Relaxed structures: PtGaAl4

Films of PtGaAl4 with (110) faces were cut to different thicknesses. Each has the bulk's composition, and bare surfaces. The in-plane lattice was held at the bulk's, and all atoms relaxed.

PtGaAl4 (I41/amd), relaxed in PBEsol:
{"group": "I4_1/amd", "origin": 2, "cell": {"a": 5.942, "c": 11.911}, "sites": [["Al", "16f", 0.2387, 0, 0.5], ["Ga", "4a", 0, 0.25, 0.875], ["Pt", "4b", 0, 0.25, 0.375]]}

PtGaAl4 (I41/amd), relaxed in r2SCAN+SOC:
{"group": "I4_1/amd", "origin": 2, "cell": {"a": 5.948, "c": 11.902}, "sites": [["Al", "16f", 0.2376, 0, 0.5], ["Ga", "4a", 0, 0.25, 0.875], ["Pt", "4b", 0, 0.25, 0.375]]}

The (110) surface of PtGaAl4 (I41/amd), 4.2 Å film, relaxed in r2SCAN:
12
Lattice="7.293 0.0035 0 -2.443 6.8717 0 0 0 15.1956" pbc="T T F"
Ga 1.823 0.001 6.249
Al 4.343 0.872 6.596
Al 1.969 2.516 6.63
Al -0.765 4.357 6.63
Al 4.154 6.005 6.596
Pt 4.248 3.438 6.792
Pt 0.602 3.437 8.404
Al 0.696 0.87 8.6
Al 5.615 2.518 8.565
Al 2.881 4.359 8.565
Al 0.507 6.003 8.6
Ga 5.47 0.003 8.947

The (110) surface of PtGaAl4 (I41/amd), 4.2 Å film, relaxed in PBEsol:
12
Lattice="7.2883 -0.0001 0 -2.4448 6.866 0 0 0 15.1956" pbc="T T F"
Ga 1.822 0 6.216
Al 4.341 0.872 6.615
Al 1.959 2.529 6.6
Al -0.759 4.337 6.6
Al 4.146 5.994 6.615
Pt 4.244 3.433 6.797
Pt 0.6 3.433 8.399
Al 0.697 0.872 8.581
Al 5.603 2.529 8.596
Al 2.885 4.337 8.596
Al 0.502 5.994 8.581
Ga 5.466 0 8.979

The (110) surface of PtGaAl4 (I41/amd), 4.2 Å film, relaxed in r2SCAN+SOC:
12
Lattice="7.2869 0.0063 0 -2.4383 6.8669 0 0 0 15.1956" pbc="T T F"
Ga 1.822 0.002 6.256
Al 4.34 0.878 6.592
Al 1.968 2.518 6.638
Al -0.763 4.352 6.638
Al 4.152 5.998 6.592
Pt 4.246 3.438 6.785
Pt 0.603 3.435 8.41
Al 0.697 0.875 8.604
Al 5.612 2.521 8.558
Al 2.88 4.356 8.558
Al 0.508 5.995 8.604
Ga 5.465 0.005 8.94

The (110) surface of PtGaAl4 (I41/amd), 6.3 Å film, relaxed in r2SCAN:
18
Lattice="7.293 0.0035 0 -2.443 6.8717 0 0 0 17.2962" pbc="T T F"
Ga 1.823 0.001 6.386
Al 4.323 0.947 6.464
Al 4.174 5.93 6.464
Al 1.914 2.598 6.673
Pt 4.248 3.438 6.673
Al -0.711 4.275 6.673
Ga 5.47 0.003 8.648
Al 0.639 0.844 8.615
Pt 0.602 3.437 8.648
Al 0.565 6.029 8.615
Al 5.44 2.606 8.681
Al 3.057 4.271 8.681
Pt 1.823 0.001 10.623
Al 1.832 2.482 10.623
Al -0.629 4.392 10.623
Al 4.195 0.767 10.832
Al 4.301 6.11 10.832
Ga 4.248 3.438 10.91

The (110) surface of PtGaAl4 (I41/amd), 6.3 Å film, relaxed in PBEsol:
18
Lattice="7.2883 -0.0001 0 -2.4448 6.866 0 0 0 17.2962" pbc="T T F"
Ga 1.822 0 6.35
Al 4.322 0.947 6.469
Al 4.166 5.919 6.469
Al 1.903 2.611 6.658
Pt 4.244 3.433 6.681
Al -0.704 4.255 6.658
Ga 5.466 0 8.648
Al 0.646 0.842 8.596
Pt 0.6 3.433 8.648
Al 0.554 6.024 8.596
Al 5.431 2.607 8.7
Al 3.056 4.259 8.7
Pt 1.822 0 10.615
Al 1.811 2.481 10.638
Al -0.612 4.385 10.638
Al 4.191 0.761 10.827
Al 4.297 6.105 10.827
Ga 4.244 3.433 10.946

The (110) surface of PtGaAl4 (I41/amd), 6.3 Å film, relaxed in r2SCAN+SOC:
18
Lattice="7.2869 0.0063 0 -2.4383 6.8669 0 0 0 17.2962" pbc="T T F"
Ga 1.822 0.002 6.38
Al 4.319 0.949 6.464
Al 4.173 5.928 6.464
Al 1.913 2.601 6.672
Pt 4.246 3.438 6.67
Al -0.707 4.269 6.672
Ga 5.465 0.005 8.648
Al 0.64 0.846 8.618
Pt 0.603 3.435 8.648
Al 0.565 6.024 8.618
Al 5.438 2.608 8.678
Al 3.054 4.268 8.678
Pt 1.822 0.002 10.627
Al 1.827 2.48 10.624
Al -0.622 4.39 10.624
Al 4.191 0.768 10.832
Al 4.301 6.108 10.832
Ga 4.246 3.438 10.917

The (110) surface of PtGaAl4 (I41/amd), 8.4 Å film, relaxed in r2SCAN:
24
Lattice="7.293 0.0035 0 -2.443 6.8717 0 0 0 19.3969" pbc="T T F"
Ga 1.823 0.001 6.366
Al 4.395 0.915 6.414
Al 4.102 5.962 6.414
Pt 4.248 3.438 6.642
Al 1.942 2.526 6.682
Al -0.739 4.348 6.682
Al 5.497 2.582 8.583
Pt 0.602 3.437 8.599
Al 3 4.295 8.583
Ga 5.47 0.003 8.697
Al 0.67 0.855 8.665
Al 0.534 6.018 8.665
Al 1.755 2.582 10.732
Ga 4.248 3.438 10.7
Al -0.552 4.291 10.732
Pt 1.823 0.001 10.798
Al 4.221 0.859 10.814
Al 4.275 6.018 10.814
Al 0.483 0.912 12.715
Al 0.721 5.962 12.715
Pt 5.47 0.003 12.755
Al 5.323 2.526 12.983
Ga 0.602 3.437 13.03
Al 3.173 4.35 12.983

The (110) surface of PtGaAl4 (I41/amd), 8.4 Å film, relaxed in PBEsol:
24
Lattice="7.2883 -0.0001 0 -2.4448 6.866 0 0 0 19.3969" pbc="T T F"
Ga 1.822 0 6.338
Al 4.378 0.921 6.422
Al 4.11 5.945 6.422
Al 1.915 2.56 6.648
Pt 4.244 3.433 6.649
Al -0.715 4.306 6.648
Al 5.488 2.585 8.599
Pt 0.6 3.433 8.612
Al 3 4.281 8.599
Ga 5.466 0 8.681
Al 0.675 0.855 8.653
Al 0.524 6.011 8.653
Al 1.746 2.578 10.744
Ga 4.244 3.433 10.715
Al -0.547 4.288 10.744
Pt 1.822 0 10.785
Al 4.222 0.848 10.798
Al 4.266 6.018 10.798
Pt 5.466 0 12.748
Al 0.507 0.873 12.749
Al 0.692 5.993 12.749
Al 5.332 2.512 12.975
Al 3.155 4.354 12.975
Ga 0.6 3.433 13.059

The (110) surface of PtGaAl4 (I41/amd), 8.4 Å film, relaxed in r2SCAN+SOC:
24
Lattice="7.2869 0.0063 0 -2.4383 6.8669 0 0 0 19.3969" pbc="T T F"
Ga 1.822 0.002 6.371
Al 4.386 0.92 6.416
Al 4.106 5.957 6.416
Pt 4.246 3.438 6.644
Al 1.946 2.524 6.691
Al -0.741 4.346 6.691
Al 5.494 2.585 8.584
Pt 0.603 3.435 8.6
Al 2.998 4.292 8.584
Ga 5.465 0.005 8.692
Al 0.67 0.857 8.668
Al 0.535 6.013 8.668
Al 1.755 2.579 10.729
Ga 4.246 3.438 10.705
Al -0.549 4.291 10.729
Pt 1.822 0.002 10.797
Al 4.217 0.858 10.813
Al 4.275 6.018 10.813
Al 0.478 0.912 12.706
Al 0.727 5.958 12.706
Pt 5.465 0.005 12.753
Al 5.325 2.523 12.981
Ga 0.603 3.435 13.026
Al 3.167 4.353 12.981

The (110) surface of PtGaAl4 (I41/amd), 10.5 Å film, relaxed in r2SCAN:
30
Lattice="7.293 0.0035 0 -2.443 6.8717 0 0 0 21.4976" pbc="T T F"
Ga 1.823 0.001 6.298
Al 4.371 0.912 6.456
Al 4.125 5.965 6.456
Al 1.915 2.55 6.614
Al -0.711 4.324 6.614
Pt 4.248 3.438 6.671
Al 0.664 0.84 8.615
Al 5.499 2.585 8.606
Pt 0.602 3.437 8.565
Al 2.997 4.291 8.606
Al 0.54 6.033 8.615
Ga 5.47 0.003 8.728
Al 1.771 2.521 10.632
Al -0.567 4.352 10.632
Pt 1.823 0.001 10.749
Ga 4.248 3.438 10.749
Al 4.215 0.797 10.865
Al 4.281 6.08 10.865
Ga 0.602 3.437 12.77
Pt 5.47 0.003 12.933
Al 0.643 0.812 12.883
Al 5.471 2.546 12.892
Al 3.025 4.331 12.892
Al 0.56 6.062 12.883
Pt 4.248 3.438 14.826
Al 4.194 0.942 14.884
Al 4.303 5.935 14.884
Al 1.827 2.707 15.041
Al -0.623 4.167 15.041
Ga 1.823 0.001 15.199

The (110) surface of PtGaAl4 (I41/amd), 10.5 Å film, relaxed in PBEsol:
30
Lattice="7.2883 -0.0001 0 -2.4448 6.866 0 0 0 21.4976" pbc="T T F"
Ga 1.822 0 6.27
Al 4.364 0.914 6.462
Al 4.124 5.952 6.462
Al 1.899 2.571 6.593
Al -0.699 4.295 6.593
Pt 4.244 3.433 6.675
Al 0.67 0.837 8.604
Al 5.492 2.584 8.617
Pt 0.6 3.433 8.572
Al 2.996 4.282 8.617
Al 0.529 6.029 8.604
Ga 5.466 0 8.724
Al 1.768 2.519 10.637
Al -0.569 4.347 10.637
Pt 1.822 0 10.749
Ga 4.244 3.433 10.749
Al 4.213 0.794 10.861
Al 4.274 6.072 10.861
Ga 0.6 3.433 12.773
Pt 5.466 0 12.925
Al 0.647 0.804 12.893
Al 5.463 2.542 12.881
Al 3.025 4.324 12.881
Al 0.552 6.061 12.893
Pt 4.244 3.433 14.822
Al 4.218 0.935 14.905
Al 4.269 5.931 14.905
Al 1.83 2.701 15.035
Al -0.631 4.165 15.035
Ga 1.822 0 15.227

The (110) surface of PtGaAl4 (I41/amd), 10.5 Å film, relaxed in r2SCAN+SOC:
30
Lattice="7.2869 0.0063 0 -2.4383 6.8669 0 0 0 21.4976" pbc="T T F"
Ga 1.822 0.002 6.304
Al 4.366 0.917 6.459
Al 4.127 5.96 6.459
Al 1.925 2.541 6.636
Al -0.719 4.329 6.636
Pt 4.246 3.438 6.673
Al 0.663 0.841 8.62
Al 5.497 2.587 8.606
Pt 0.603 3.435 8.57
Al 2.995 4.289 8.606
Al 0.542 6.029 8.62
Ga 5.465 0.005 8.727
Al 1.771 2.518 10.634
Al -0.565 4.352 10.634
Pt 1.822 0.002 10.749
Ga 4.246 3.438 10.749
Al 4.209 0.797 10.864
Al 4.283 6.079 10.864
Ga 0.603 3.435 12.771
Pt 5.465 0.005 12.928
Al 0.642 0.811 12.877
Al 5.467 2.545 12.892
Al 3.025 4.331 12.892
Al 0.563 6.059 12.877
Pt 4.246 3.438 14.824
Al 4.179 0.95 14.862
Al 4.313 5.926 14.862
Al 1.83 2.705 15.038
Al -0.625 4.165 15.038
Ga 1.822 0.002 15.193
